Relaxed structures: In2Ga3P4As

Hydrostatic pressure was applied to In2Ga3P4As. The atoms and the lattice relaxed at each pressure.

In2Ga3P4As (Cm), at 2 GPa, relaxed in HSE06 (VASP):
{"group": "Cm", "cell": {"a": 13.181, "b": 3.964, "c": 9.764, "beta": 119.29}, "sites": [["As", "2a", 0.0862, 0.5, 0.6334], ["Ga", "2a", 0.098, 0.5, 0.3928], ["Ga", "2a", 0.3077, 0.5, 0.2141], ["Ga", "2a", 0.3878, 0, 0.5872], ["In", "2a", 0.0053, 0, 0.0019], ["In", "2a", 0.2018, 0, 0.8063], ["P", "2a", 0.0007, 0, 0.2579], ["P", "2a", 0.2171, 0, 0.0739], ["P", "2a", 0.2938, 0.5, 0.4471], ["P", "2a", 0.4017, 0, 0.8355]]}

In2Ga3P4As (Cm), at 2 GPa, relaxed in PBEsol (VASP):
{"group": "Cm", "cell": {"a": 13.131, "b": 3.95, "c": 9.729, "beta": 119.29}, "sites": [["As", "2a", 0.0857, 0.5, 0.6327], ["Ga", "2a", 0.098, 0.5, 0.3921], ["Ga", "2a", 0.308, 0.5, 0.2147], ["Ga", "2a", 0.3872, 0, 0.5866], ["In", "2a", 0.0054, 0, 0.0019], ["In", "2a", 0.202, 0, 0.807], ["P", "2a", 0.0006, 0, 0.258], ["P", "2a", 0.2178, 0, 0.0751], ["P", "2a", 0.2936, 0.5, 0.447], ["P", "2a", 0.4017, 0, 0.8349]]}

In2Ga3P4As (Cm), at 2 GPa, relaxed in r2SCAN (VASP):
{"group": "Cm", "cell": {"a": 13.174, "b": 3.961, "c": 9.764, "beta": 119.26}, "sites": [["As", "2a", 0.0857, 0.5, 0.6327], ["Ga", "2a", 0.0979, 0.5, 0.3928], ["Ga", "2a", 0.308, 0.5, 0.2147], ["Ga", "2a", 0.3876, 0, 0.5868], ["In", "2a", 0.0054, 0, 0.0019], ["In", "2a", 0.2018, 0, 0.8064], ["P", "2a", 0.0007, 0, 0.2582], ["P", "2a", 0.2177, 0, 0.0747], ["P", "2a", 0.2936, 0.5, 0.447], ["P", "2a", 0.4017, 0, 0.8347]]}

In2Ga3P4As (Cm), at 4 GPa, relaxed in HSE06 (VASP):
{"group": "Cm", "cell": {"a": 13.083, "b": 3.934, "c": 9.694, "beta": 119.28}, "sites": [["As", "2a", 0.086, 0.5, 0.6331], ["Ga", "2a", 0.098, 0.5, 0.3926], ["Ga", "2a", 0.3078, 0.5, 0.2143], ["Ga", "2a", 0.3876, 0, 0.5869], ["In", "2a", 0.0053, 0, 0.002], ["In", "2a", 0.2018, 0, 0.8066], ["P", "2a", 0.0007, 0, 0.258], ["P", "2a", 0.2174, 0, 0.0743], ["P", "2a", 0.2937, 0.5, 0.4471], ["P", "2a", 0.4017, 0, 0.8352]]}

In2Ga3P4As (Cm), at 4 GPa, relaxed in PBEsol (VASP):
{"group": "Cm", "cell": {"a": 13.029, "b": 3.918, "c": 9.656, "beta": 119.27}, "sites": [["As", "2a", 0.0855, 0.5, 0.6324], ["Ga", "2a", 0.098, 0.5, 0.3919], ["Ga", "2a", 0.3081, 0.5, 0.215], ["Ga", "2a", 0.387, 0, 0.5862], ["In", "2a", 0.0055, 0, 0.002], ["In", "2a", 0.202, 0, 0.8074], ["P", "2a", 0.0007, 0, 0.2581], ["P", "2a", 0.2181, 0, 0.0755], ["P", "2a", 0.2935, 0.5, 0.447], ["P", "2a", 0.4018, 0, 0.8346]]}

In2Ga3P4As (Cm), at 4 GPa, relaxed in r2SCAN (VASP):
{"group": "Cm", "cell": {"a": 13.072, "b": 3.929, "c": 9.691, "beta": 119.24}, "sites": [["As", "2a", 0.4145, 0, 0.3676], ["Ga", "2a", 0.1126, 0.5, 0.4135], ["Ga", "2a", 0.1919, 0, 0.785], ["Ga", "2a", 0.4021, 0, 0.6074], ["In", "2a", 0.2982, 0.5, 0.1932], ["In", "2a", 0.4945, 0.5, 0.9979], ["P", "2a", 0.0983, 0.5, 0.1656], ["P", "2a", 0.2065, 0, 0.553], ["P", "2a", 0.282, 0.5, 0.9249], ["P", "2a", 0.4993, 0.5, 0.7417]]}

In2Ga3P4As (Cm), at 6 GPa, relaxed in HSE06 (VASP):
{"group": "Cm", "cell": {"a": 12.993, "b": 3.906, "c": 9.63, "beta": 119.27}, "sites": [["As", "2a", 0.0858, 0.5, 0.6328], ["Ga", "2a", 0.098, 0.5, 0.3925], ["Ga", "2a", 0.3079, 0.5, 0.2146], ["Ga", "2a", 0.3874, 0, 0.5865], ["In", "2a", 0.0054, 0, 0.0021], ["In", "2a", 0.2018, 0, 0.8068], ["P", "2a", 0.0007, 0, 0.258], ["P", "2a", 0.2176, 0, 0.0747], ["P", "2a", 0.2937, 0.5, 0.4471], ["P", "2a", 0.4017, 0, 0.835]]}

In2Ga3P4As (Cm), at 6 GPa, relaxed in PBEsol (VASP):
{"group": "Cm", "cell": {"a": 12.937, "b": 3.89, "c": 9.591, "beta": 119.26}, "sites": [["As", "2a", 0.0853, 0.5, 0.6321], ["Ga", "2a", 0.0979, 0.5, 0.3918], ["Ga", "2a", 0.3082, 0.5, 0.2152], ["Ga", "2a", 0.3867, 0, 0.5858], ["In", "2a", 0.0056, 0, 0.0021], ["In", "2a", 0.202, 0, 0.8077], ["P", "2a", 0.0007, 0, 0.2581], ["P", "2a", 0.2183, 0, 0.0759], ["P", "2a", 0.2934, 0.5, 0.447], ["P", "2a", 0.4018, 0, 0.8343]]}

In2Ga3P4As (Cm), at 6 GPa, relaxed in r2SCAN (VASP):
{"group": "Cm", "cell": {"a": 12.985, "b": 3.903, "c": 9.629, "beta": 119.23}, "sites": [["As", "2a", 0.0853, 0.5, 0.6322], ["Ga", "2a", 0.0979, 0.5, 0.3924], ["Ga", "2a", 0.3082, 0.5, 0.2151], ["Ga", "2a", 0.3872, 0, 0.5861], ["In", "2a", 0.0055, 0, 0.0022], ["In", "2a", 0.2018, 0, 0.8071], ["P", "2a", 0.0007, 0, 0.2583], ["P", "2a", 0.2182, 0, 0.0755], ["P", "2a", 0.2934, 0.5, 0.447], ["P", "2a", 0.4017, 0, 0.8342]]}
